Monoclinic Na2Cr2Al2O7 from first principles

The starting structure is that of Na2Al2B2O7 (Cc), with Al replaced by Cr, and B replaced by Al.

VASP relaxed the atoms and the lattice in PBE+U, with PBE PAW potentials (O, Na_pv, Al, Cr_pv), a 520 eV cutoff, Gaussian smearing of 0.05 eV, U = 3.7 eV on Cr d and 5×5×2 k-points along the computed cell's own vectors. r2SCAN was run once at that geometry, with no U, from the same starting spins. Its potential for Cr has the 3p shell in the core. The spins are collinear and spin–orbit coupling is left out, so no moment has an orbital part. An atom's moment is the part within a sphere round it, so the atoms' moments needn't add up to the cell's. In a test, such moments on V to Ni lay typically 0.2 to 0.4 μB from measured ordered moments. In a test, a search of spin orders like the one below ended with antiparallel spins for three in four known antiferromagnets, and with parallel ones for seven in eight ferromagnets.

Computing times, on virtual CPUs of a shared server
Method | k-points | Work | Runs | Total CPU time
PBE+U (VASP) | 5×5×2 | 1 cell of 26 atoms, relaxed | 4 | 2.3 h
r2SCAN (VASP) | 5×5×2 | 1 cell of 26 atoms, fixed geometry | 1 | 70 min
A total includes any relaxation, mostly from another method's geometry, and further runs for band edges, spin states, other properties or references, whose cells and meshes can differ.

The atoms moved far, or the cell changed much in shape, as it relaxed. So its bonds may not be those of the starting structure. The PBE+U formation energy is against the pure elements, each relaxed by the same method but with no U on Cr. It includes the fitted corrections of Wang et al. (2021) that the Materials Project uses: −0.687 eV for each O and −1.999 eV for each Cr. In a test on known compounds, such values lay typically 0.05 eV per atom from measured enthalpies, and over 0.18 in one case of ten. It doesn't show whether the crystal is stable against other compounds.

The crystal is monoclinic (Cc). Its 26-atom cell in POSCAR format:
Na2Cr2Al2O7
1.0
2.7744 -4.6238 -0.0115
2.7744 4.6238 -0.0115
-0.1023 0 14.0042
O Na Al Cr
14 4 4 4
Direct
0.1732 0.597 0.7233
0.597 0.1732 0.2233
0.2568 0.2576 0.3727
0.8933 0.5059 0.3883
0.4778 0.8647 0.4572
0.5059 0.8933 0.8883
0.2576 0.2568 0.8727
0.8647 0.4778 0.9572
0.7882 0.7128 0.6164
0.1232 0.412 0.5556
0.5919 0.1294 0.6631
0.412 0.1232 0.0556
0.7128 0.7882 0.1164
0.1294 0.5919 0.1631
0.9315 0.8956 0.4672
0.8956 0.9315 0.9672
0.1661 0.0947 0.711
0.0947 0.1661 0.211
0.8784 0.4446 0.6376
0.4446 0.8784 0.1376
0.2 0.5134 0.4332
0.5134 0.2 0.9332
0.7649 0.4586 0.113
0.4586 0.7649 0.613
0.1832 0.5611 0.8613
0.5611 0.1832 0.3613

Spin moments in μB, in the same order of atoms:
PBE+U: −0.03 −0.03 −0.01 0.00 −0.01 0.00 −0.01 −0.01 0.00 0.00 0.00 0.00 0.00 0.00 0.00 0.00 0.00 0.00 0.01 0.01 0.00 0.00 2.95 2.95 2.87 2.87
r2SCAN: −0.01 −0.01 0.01 0.02 0.01 0.02 0.01 0.01 0.02 0.01 0.02 0.01 0.02 0.02 0.00 0.00 0.00 0.00 0.01 0.01 0.00 0.00 2.90 2.90 2.77 2.77

Property | Method and value
Net spin moment of the 26-atom cell | PBE+U gives 12.00 μB, r2SCAN gives 12.00 μB
Formation energy | PBE+U gives −2.453 eV/atom
Volume | PBE+U gives 13.82 Å³ per atom

In PBE+U the state given has parallel spins, and a gap at the computed k-points. Its spins started with sizes of 4 μB on Cr. The crystal was first relaxed from a start with parallel spins, and two other patterns of signs were then tried at that geometry. The first state is the one given. The nearest other had antiparallel spins that cancel, and lay 5 meV per atom of Cr above it. So small a difference leaves the true order open. The relaxation kept the symmetry of the atoms and their starting spins. Any distortions of under 0.02 Å were then averaged out.